Relaxed structures: Sb2Te3

A uniaxial stress strained Sb2Te3 along [1-100]. Positive strain is tensile. The atoms and the rest of the lattice relaxed, so that the only stress is the imposed one.

Sb2Te3 (R-3c), relaxed in LDA (VASP) (doubtful: the cells may differ in a second way, such as a distortion that only some of them made, so their differences needn't come from the stated change):
{"group": "R-3c", "cell": {"a": 7.521, "c": 20.964}, "sites": [["Sb", "12c", 0, 0, 0.1581], ["Te", "18e", 0, 0.31, 0.75]]}

Sb2Te3 (R-3c), relaxed in SCAN (VASP) (doubtful: the cells may differ in a second way, such as a distortion that only some of them made, so their differences needn't come from the stated change):
{"group": "R-3c", "cell": {"a": 7.583, "c": 21.47}, "sites": [["Sb", "12c", 0, 0, 0.1611], ["Te", "18e", 0, 0.3115, 0.25]]}

Sb2Te3 (R-3c), relaxed in TM (VASP) (doubtful: the cells may differ in a second way, such as a distortion that only some of them made, so their differences needn't come from the stated change):
{"group": "R-3c", "cell": {"a": 7.46, "c": 21.518}, "sites": [["Sb", "12c", 0, 0, 0.1653], ["Te", "18e", 0, 0.3164, 0.25]]}

Sb2Te3 (R-3c), relaxed in r2SCANh (VASP) (doubtful: the cells may differ in a second way, such as a distortion that only some of them made, so their differences needn't come from the stated change):
{"group": "R-3c", "cell": {"a": 7.64, "c": 21.282}, "sites": [["Sb", "12c", 0, 0, 0.1625], ["Te", "18e", 0, 0.3069, 0.25]]}

Sb2Te3 (R-3c), relaxed in HSE06 (VASP) (doubtful: the cells may differ in a second way, such as a distortion that only some of them made, so their differences needn't come from the stated change):
{"group": "R-3c", "cell": {"a": 7.677, "c": 21.127}, "sites": [["Sb", "12c", 0, 0, 0.1627], ["Te", "18e", 0, 0.3038, 0.75]]}

Sb2Te3 (R-3c), -2% uniaxial strain along [1-100], relaxed in r2SCAN (VASP) (doubtful: the cells may differ in a second way, such as a distortion that only some of them made, so their differences needn't come from the stated change):
{"group": "C2/c", "cell": {"a": 13.019, "b": 8.223, "c": 8.547, "beta": 121.39}, "sites": [["Sb", "8f", 0.1041, 0.2715, 0.0176], ["Te", "4e", 0, 0.4709, 0.25], ["Te", "8f", 0.1631, 0.0768, 0.7914]]}

Sb2Te3 (R-3c), -2% uniaxial strain along [1-100], relaxed in PBEsol (Quantum ESPRESSO) (doubtful: the cells may differ in a second way, such as a distortion that only some of them made, so their differences needn't come from the stated change):
{"group": "C2/c", "cell": {"a": 12.888, "b": 7.712, "c": 8.366, "beta": 122.89}, "sites": [["Sb", "8f", 0.0898, 0.247, 0.0227], ["Te", "4e", 0, 0.0495, 0.25], ["Te", "8f", 0.1583, 0.4233, 0.7758]]}

Sb2Te3 (R-3c), -2% uniaxial strain along [1-100], relaxed in TM (VASP) (doubtful: the cells may differ in a second way, such as a distortion that only some of them made, so their differences needn't come from the stated change):
{"group": "C2/c", "cell": {"a": 12.661, "b": 7.635, "c": 8.647, "beta": 122.07}, "sites": [["Sb", "8f", 0.0925, 0.2371, 0.0053], ["Te", "4e", 0, 0.052, 0.25], ["Te", "8f", 0.1646, 0.4371, 0.7917]]}

Sb2Te3 (R-3c), -2% uniaxial strain along [1-100], relaxed in r2SCANh (VASP) (doubtful: the cells may differ in a second way, such as a distortion that only some of them made, so their differences needn't come from the stated change):
{"group": "C2/c", "cell": {"a": 12.964, "b": 8.414, "c": 8.503, "beta": 120.72}, "sites": [["Sb", "8f", 0.1052, 0.273, 0.0168], ["Te", "4e", 0, 0.4809, 0.25], ["Te", "8f", 0.166, 0.0795, 0.797]]}

Sb2Te3 (R-3c), -2% uniaxial strain along [1-100], relaxed in HSE06 (VASP) (doubtful: the cells may differ in a second way, such as a distortion that only some of them made, so their differences needn't come from the stated change):
{"group": "C2/c", "cell": {"a": 13.028, "b": 8.768, "c": 8.253, "beta": 121.64}, "sites": [["Sb", "8f", 0.1088, 0.2726, 0.0267], ["Te", "4e", 0, 0.493, 0.25], ["Te", "8f", 0.1596, 0.0864, 0.7929]]}

Sb2Te3 (R-3c), -1% uniaxial strain along [1-100], relaxed in r2SCAN (VASP) (doubtful: the cells may differ in a second way, such as a distortion that only some of them made, so their differences needn't come from the stated change):
{"group": "C2/c", "cell": {"a": 13.153, "b": 8.167, "c": 8.567, "beta": 121.99}, "sites": [["Sb", "8f", 0.1057, 0.2729, 0.0181], ["Te", "4e", 0, 0.467, 0.25], ["Te", "8f", 0.1617, 0.0765, 0.79]]}

Sb2Te3 (R-3c), -1% uniaxial strain along [1-100], relaxed in PBEsol (Quantum ESPRESSO) (doubtful: the cells may differ in a second way, such as a distortion that only some of them made, so their differences needn't come from the stated change):
{"group": "C2/c", "cell": {"a": 13.019, "b": 7.681, "c": 8.354, "beta": 123.2}, "sites": [["Sb", "8f", 0.0901, 0.2474, 0.024], ["Te", "4e", 0, 0.0521, 0.25], ["Te", "8f", 0.1571, 0.42, 0.7724]]}

Sb2Te3 (R-3c), -1% uniaxial strain along [1-100], relaxed in TM (VASP) (doubtful: the cells may differ in a second way, such as a distortion that only some of them made, so their differences needn't come from the stated change):
{"group": "C2/c", "cell": {"a": 12.792, "b": 7.64, "c": 8.622, "beta": 122.51}, "sites": [["Sb", "8f", 0.095, 0.2348, 0.0076], ["Te", "4e", 0, 0.0543, 0.25], ["Te", "8f", 0.1624, 0.4352, 0.7889]]}

Sb2Te3 (R-3c), -1% uniaxial strain along [1-100], relaxed in r2SCANh (VASP) (doubtful: the cells may differ in a second way, such as a distortion that only some of them made, so their differences needn't come from the stated change):
{"group": "C2/c", "cell": {"a": 13.098, "b": 8.322, "c": 8.555, "beta": 121.37}, "sites": [["Sb", "8f", 0.1065, 0.274, 0.0163], ["Te", "4e", 0, 0.4763, 0.25], ["Te", "8f", 0.165, 0.0781, 0.7965]]}

Sb2Te3 (R-3c), -1% uniaxial strain along [1-100], relaxed in HSE06 (VASP) (doubtful: the cells may differ in a second way, such as a distortion that only some of them made, so their differences needn't come from the stated change):
{"group": "C2/c", "cell": {"a": 13.162, "b": 8.722, "c": 8.291, "beta": 122.29}, "sites": [["Sb", "8f", 0.1102, 0.2737, 0.0267], ["Te", "4e", 0, 0.4902, 0.25], ["Te", "8f", 0.1584, 0.0861, 0.7925]]}

Sb2Te3 (R-3c), +1% uniaxial strain along [1-100], relaxed in r2SCAN (VASP) (doubtful: the cells may differ in a second way, such as a distortion that only some of them made, so their differences needn't come from the stated change):
{"group": "C2/c", "cell": {"a": 13.419, "b": 7.563, "c": 8.356, "beta": 120.83}, "sites": [["Sb", "8f", 0.0844, 0.2572, 0.0188], ["Te", "4e", 0, 0.0644, 0.25], ["Te", "8f", 0.1488, 0.3927, 0.7315]]}

Sb2Te3 (R-3c), +1% uniaxial strain along [1-100], relaxed in PBEsol (Quantum ESPRESSO) (doubtful: the cells may differ in a second way, such as a distortion that only some of them made, so their differences needn't come from the stated change):
{"group": "C2/c", "cell": {"a": 13.282, "b": 7.429, "c": 8.172, "beta": 120.79}, "sites": [["Sb", "8f", 0.0972, 0.2478, 0.0217], ["Te", "4e", 0, 0.0667, 0.25], ["Te", "8f", 0.1502, 0.3837, 0.7232]]}

Sb2Te3 (R-3c), +1% uniaxial strain along [1-100], relaxed in TM (VASP) (doubtful: the cells may differ in a second way, such as a distortion that only some of them made, so their differences needn't come from the stated change):
{"group": "C2/c", "cell": {"a": 13.046, "b": 7.274, "c": 8.308, "beta": 119.78}, "sites": [["Sb", "8f", 0.0901, 0.2462, 0.0016], ["Te", "4e", 0, 0.0784, 0.25], ["Te", "8f", 0.1537, 0.386, 0.7229]]}

Sb2Te3 (R-3c), +1% uniaxial strain along [1-100], relaxed in r2SCANh (VASP) (doubtful: the cells may differ in a second way, such as a distortion that only some of them made, so their differences needn't come from the stated change):
{"group": "C2/c", "cell": {"a": 13.367, "b": 7.554, "c": 8.346, "beta": 119.96}, "sites": [["Sb", "8f", 0.0808, 0.2649, 0.0291], ["Te", "4e", 0, 0.0685, 0.25], ["Te", "8f", 0.1458, 0.3925, 0.7231]]}

Sb2Te3 (R-3c), +1% uniaxial strain along [1-100], relaxed in HSE06 (VASP) (doubtful: the cells may differ in a second way, such as a distortion that only some of them made, so their differences needn't come from the stated change):
{"group": "C2/c", "cell": {"a": 13.434, "b": 7.528, "c": 8.316, "beta": 119.93}, "sites": [["Sb", "8f", 0.0818, 0.2643, 0.0295], ["Te", "4e", 0, 0.0667, 0.25], ["Te", "8f", 0.1433, 0.3894, 0.7209]]}

Sb2Te3 (R-3c), +2% uniaxial strain along [1-100], relaxed in r2SCAN (VASP) (doubtful):
{"group": "C2/c", "cell": {"a": 13.552, "b": 7.554, "c": 8.368, "beta": 121.3}, "sites": [["Sb", "8f", 0.0839, 0.2577, 0.0203], ["Te", "4e", 0, 0.065, 0.25], ["Te", "8f", 0.1476, 0.3921, 0.7327]]}

Sb2Te3 (R-3c), +2% uniaxial strain along [1-100], relaxed in PBEsol (Quantum ESPRESSO) (doubtful: the cells may differ in a second way, such as a distortion that only some of them made, so their differences needn't come from the stated change):
{"group": "C2/c", "cell": {"a": 13.413, "b": 7.397, "c": 8.194, "beta": 121.34}, "sites": [["Sb", "8f", 0.097, 0.2475, 0.0222], ["Te", "4e", 0, 0.0689, 0.25], ["Te", "8f", 0.149, 0.3825, 0.7241]]}

Sb2Te3 (R-3c), +2% uniaxial strain along [1-100], relaxed in LDA (VASP) (doubtful: the cells may differ in a second way, such as a distortion that only some of them made, so their differences needn't come from the stated change):
{"group": "C2/c", "cell": {"a": 13.285, "b": 7.318, "c": 8.162, "beta": 121.07}, "sites": [["Sb", "8f", 0.0981, 0.2465, 0.0223], ["Te", "4e", 0, 0.072, 0.25], ["Te", "8f", 0.1503, 0.3827, 0.7234]]}

Sb2Te3 (R-3c), +2% uniaxial strain along [1-100], relaxed in SCAN (VASP) (doubtful: the cells may differ in a second way, such as a distortion that only some of them made, so their differences needn't come from the stated change):
{"group": "C2/c", "cell": {"a": 13.396, "b": 7.481, "c": 8.355, "beta": 121.5}, "sites": [["Sb", "8f", 0.0921, 0.2487, 0.0177], ["Te", "4e", 0, 0.0674, 0.25], ["Te", "8f", 0.152, 0.3925, 0.7364]]}

Sb2Te3 (R-3c), +2% uniaxial strain along [1-100], relaxed in TM (VASP) (doubtful: the cells may differ in a second way, such as a distortion that only some of them made, so their differences needn't come from the stated change):
{"group": "C2/c", "cell": {"a": 13.175, "b": 7.214, "c": 8.332, "beta": 120.27}, "sites": [["Sb", "8f", 0.0918, 0.2428, 0.0015], ["Te", "4e", 0, 0.0832, 0.25], ["Te", "8f", 0.1527, 0.3832, 0.7228]]}

Sb2Te3 (R-3c), +2% uniaxial strain along [1-100], relaxed in r2SCANh (VASP) (doubtful: the cells may differ in a second way, such as a distortion that only some of them made, so their differences needn't come from the stated change):
{"group": "C2/c", "cell": {"a": 13.498, "b": 7.563, "c": 8.368, "beta": 120.72}, "sites": [["Sb", "8f", 0.0801, 0.2659, 0.0325], ["Te", "4e", 0, 0.0694, 0.25], ["Te", "8f", 0.1455, 0.3933, 0.7271]]}

Sb2Te3 (R-3c), +2% uniaxial strain along [1-100], relaxed in HSE06 (VASP) (doubtful: the cells may differ in a second way, such as a distortion that only some of them made, so their differences needn't come from the stated change):
{"group": "C2/c", "cell": {"a": 13.566, "b": 7.528, "c": 8.329, "beta": 120.64}, "sites": [["Sb", "8f", 0.0814, 0.2647, 0.0319], ["Te", "4e", 0, 0.0674, 0.25], ["Te", "8f", 0.143, 0.3897, 0.7244]]}

Sb2Te3 (R-3c), +2% uniaxial strain along [1-100], other dimensions held, relaxed in r2SCAN (VASP) (doubtful: the cells may differ in a second way, such as a distortion that only some of them made, so their differences needn't come from the stated change):
{"group": "C2/c", "cell": {"a": 13.552, "b": 7.671, "c": 8.431, "beta": 122.4}, "sites": [["Sb", "8f", 0.083, 0.2441, 0.0173], ["Te", "4e", 0, 0.4409, 0.25], ["Te", "8f", 0.1499, 0.1004, 0.7457]]}

Sb2Te3 (R-3c), +2% uniaxial strain along [1-100], other dimensions held, relaxed in PBEsol (Quantum ESPRESSO) (doubtful: the cells may differ in a second way, such as a distortion that only some of them made, so their differences needn't come from the stated change):
{"group": "C2/c", "cell": {"a": 13.412, "b": 7.591, "c": 8.304, "beta": 122.57}, "sites": [["Sb", "8f", 0.0919, 0.2497, 0.0252], ["Te", "4e", 0, 0.4406, 0.25], ["Te", "8f", 0.1505, 0.1022, 0.7452]]}

Sb2Te3 (R-3c), +2% uniaxial strain along [1-100], other dimensions held, relaxed in TM (VASP) (doubtful: the cells may differ in a second way, such as a distortion that only some of them made, so their differences needn't come from the stated change):
{"group": "C2/c", "cell": {"a": 13.174, "b": 7.457, "c": 8.413, "beta": 121.47}, "sites": [["Sb", "8f", 0.0863, 0.2518, 0.0042], ["Te", "4e", 0, 0.431, 0.25], ["Te", "8f", 0.1545, 0.0985, 0.7441]]}

Sb2Te3 (R-3c), +2% uniaxial strain along [1-100], other dimensions held, relaxed in r2SCANh (VASP) (doubtful: the cells may differ in a second way, such as a distortion that only some of them made, so their differences needn't come from the stated change):
{"group": "C2/c", "cell": {"a": 13.497, "b": 7.64, "c": 8.399, "beta": 122.39}, "sites": [["Sb", "8f", 0.0782, 0.232, 0.0379], ["Te", "4e", 0, 0.4288, 0.25], ["Te", "8f", 0.1493, 0.0989, 0.7391]]}

Sb2Te3 (R-3c), +2% uniaxial strain along [1-100], other dimensions held, relaxed in HSE06 (VASP) (doubtful: the cells may differ in a second way, such as a distortion that only some of them made, so their differences needn't come from the stated change):
{"group": "C2/c", "cell": {"a": 13.563, "b": 7.677, "c": 8.368, "beta": 122.7}, "sites": [["Sb", "8f", 0.0807, 0.2424, 0.0174], ["Te", "4e", 0, 0.4429, 0.25], ["Te", "8f", 0.1482, 0.1001, 0.746]]}
